Relaxed structures: CaPb2Zr3O9

In CaPb2Zr3O9, every Ca atom was replaced by Sr or Ba. Each began in the structure of CaPb2Zr3O9, and the atoms and the lattice relaxed within its symmetry.

SrPb2Zr3O9 (Amm2), held on the lattice of CaPb2Zr3O9, relaxed in PBEsol (VASP):
{"group": "Amm2", "cell": {"a": 12.309, "b": 5.821, "c": 5.997}, "sites": [["O", "2a", 0, 0, 0.5435], ["O", "4c", 0.3335, 0, 0.5588], ["O", "4e", 0.5, 0.2327, 0.7962], ["O", "8f", 0.1619, 0.2371, 0.7901], ["Pb", "4c", 0.3331, 0, 0.9499], ["Sr", "2a", 0, 0, 0.9783], ["Zr", "2b", 0.5, 0, 0.5085], ["Zr", "4c", 0.1652, 0, 0.5102]]}
